Relaxed structures: Ni3PdIn4

In Ni3PdIn4, every Pd atom was replaced by Co, Cu or Au. Each began in the structure of Ni3PdIn4, and the atoms and the lattice relaxed within its symmetry.

Ni3PdIn4 (Im-3m), relaxed in r2SCAN-L (VASP):
{"group": "Im-3m", "cell": {"a": 6.363}, "sites": [["In", "8c", 0.25, 0.25, 0.25], ["Ni", "6b", 0, 0, 0.5], ["Pd", "2a", 0, 0, 0]]}

Ni3PdIn4 (Im-3m), relaxed in r2SCAN+rVV10 (our DFT code):
{"group": "Im-3m", "cell": {"a": 6.292}, "sites": [["In", "8c", 0.25, 0.25, 0.25], ["Ni", "6b", 0, 0, 0.5], ["Pd", "2a", 0, 0, 0]]}

Ni3PdIn4 (Im-3m), relaxed in HSE12 (our DFT code):
{"group": "Im-3m", "cell": {"a": 6.309}, "sites": [["In", "8c", 0.25, 0.25, 0.25], ["Ni", "6b", 0, 0, 0.5], ["Pd", "2a", 0, 0, 0]]}

CoNi3In4 (Im-3m), spin-polarized, relaxed in PBEsol (our DFT code):
{"group": "Im-3m", "cell": {"a": 6.196}, "sites": [["Co", "2a", 0, 0, 0], ["In", "8c", 0.25, 0.25, 0.25], ["Ni", "6b", 0, 0, 0.5]]}

CoNi3In4 (Im-3m), spin-polarized, relaxed in LDA (VASP) (doubtful):
{"group": "Im-3m", "cell": {"a": 6.125}, "sites": [["Co", "2a", 0, 0, 0], ["In", "8c", 0.25, 0.25, 0.25], ["Ni", "6b", 0, 0, 0.5]]}

CoNi3In4 (Im-3m), spin-polarized, relaxed in r2SCAN+rVV10 (our DFT code):
{"group": "Im-3m", "cell": {"a": 6.217}, "sites": [["Co", "2a", 0, 0, 0], ["In", "8c", 0.25, 0.25, 0.25], ["Ni", "6b", 0, 0, 0.5]]}

CoNi3In4 (Im-3m), spin-polarized, relaxed in HSE06 (our DFT code):
{"group": "Im-3m", "cell": {"a": 6.271}, "sites": [["Co", "2a", 0, 0, 0], ["In", "8c", 0.25, 0.25, 0.25], ["Ni", "6b", 0, 0, 0.5]]}

CoNi3In4 (Im-3m), spin-polarized, relaxed in HSE12 (our DFT code):
{"group": "Im-3m", "cell": {"a": 6.265}, "sites": [["Co", "2a", 0, 0, 0], ["In", "8c", 0.25, 0.25, 0.25], ["Ni", "6b", 0, 0, 0.5]]}

CuNi3In4 (Im-3m), relaxed in PBEsol (our DFT code):
{"group": "Im-3m", "cell": {"a": 6.241}, "sites": [["Cu", "2a", 0, 0, 0], ["In", "8c", 0.25, 0.25, 0.25], ["Ni", "6b", 0, 0, 0.5]]}

CuNi3In4 (Im-3m), relaxed in LDA (VASP):
{"group": "Im-3m", "cell": {"a": 6.175}, "sites": [["Cu", "2a", 0, 0, 0], ["In", "8c", 0.25, 0.25, 0.25], ["Ni", "6b", 0, 0, 0.5]]}

CuNi3In4 (Im-3m), relaxed in r2SCAN+rVV10 (our DFT code):
{"group": "Im-3m", "cell": {"a": 6.243}, "sites": [["Cu", "2a", 0, 0, 0], ["In", "8c", 0.25, 0.25, 0.25], ["Ni", "6b", 0, 0, 0.5]]}

CuNi3In4 (Im-3m), relaxed in HSE06 (our DFT code):
{"group": "Im-3m", "cell": {"a": 6.282}, "sites": [["Cu", "2a", 0, 0, 0], ["In", "8c", 0.25, 0.25, 0.25], ["Ni", "6b", 0, 0, 0.5]]}

CuNi3In4 (Im-3m), relaxed in HSE12 (our DFT code):
{"group": "Im-3m", "cell": {"a": 6.268}, "sites": [["Cu", "2a", 0, 0, 0], ["In", "8c", 0.25, 0.25, 0.25], ["Ni", "6b", 0, 0, 0.5]]}

Ni3AuIn4 (Im-3m), relaxed in PBEsol (our DFT code):
{"group": "Im-3m", "cell": {"a": 6.369}, "sites": [["Au", "2a", 0, 0, 0], ["In", "8c", 0.25, 0.25, 0.25], ["Ni", "6b", 0, 0, 0.5]]}

Ni3AuIn4 (Im-3m), relaxed in LDA (VASP):
{"group": "Im-3m", "cell": {"a": 6.307}, "sites": [["Au", "2a", 0, 0, 0], ["In", "8c", 0.25, 0.25, 0.25], ["Ni", "6b", 0, 0, 0.5]]}

Ni3AuIn4 (Im-3m), relaxed in r2SCAN-L (VASP):
{"group": "Im-3m", "cell": {"a": 6.448}, "sites": [["Au", "2a", 0, 0, 0], ["In", "8c", 0.25, 0.25, 0.25], ["Ni", "6b", 0, 0, 0.5]]}

Ni3AuIn4 (Im-3m), relaxed in r2SCAN+rVV10 (our DFT code):
{"group": "Im-3m", "cell": {"a": 6.372}, "sites": [["Au", "2a", 0, 0, 0], ["In", "8c", 0.25, 0.25, 0.25], ["Ni", "6b", 0, 0, 0.5]]}

Ni3AuIn4 (Im-3m), relaxed in HSE06 (our DFT code):
{"group": "Im-3m", "cell": {"a": 6.402}, "sites": [["Au", "2a", 0, 0, 0], ["In", "8c", 0.25, 0.25, 0.25], ["Ni", "6b", 0, 0, 0.5]]}

Ni3AuIn4 (Im-3m), relaxed in HSE12 (our DFT code):
{"group": "Im-3m", "cell": {"a": 6.388}, "sites": [["Au", "2a", 0, 0, 0], ["In", "8c", 0.25, 0.25, 0.25], ["Ni", "6b", 0, 0, 0.5]]}
